Relaxed structures: LaNbSe4

Hydrostatic pressure was applied to LaNbSe4. The atoms and the lattice relaxed at each pressure.

LaNbSe4 (P-4m2), at 1.5 GPa, relaxed in PBEsol (GPAW):
{"group": "P-4m2", "cell": {"a": 4.572, "c": 7.026}, "sites": [["La", "1c", 0.5, 0.5, 0.5], ["Nb", "1a", 0, 0, 0], ["Se", "2g", 0, 0.5, 0.2516], ["Se", "2g", 0, 0.5, 0.8238]]}

LaNbSe4 (P-4m2), at 3 GPa, relaxed in PBEsol (GPAW):
{"group": "P-4m2", "cell": {"a": 4.546, "c": 6.977}, "sites": [["La", "1c", 0.5, 0.5, 0.5], ["Nb", "1a", 0, 0, 0], ["Se", "2g", 0, 0.5, 0.2506], ["Se", "2g", 0, 0.5, 0.8216]]}

LaNbSe4 (P-4m2), at 4.5 GPa, relaxed in PBEsol (GPAW):
{"group": "P-4m2", "cell": {"a": 4.523, "c": 6.932}, "sites": [["La", "1c", 0.5, 0.5, 0.5], ["Nb", "1a", 0, 0, 0], ["Se", "2g", 0, 0.5, 0.2496], ["Se", "2g", 0, 0.5, 0.8195]]}
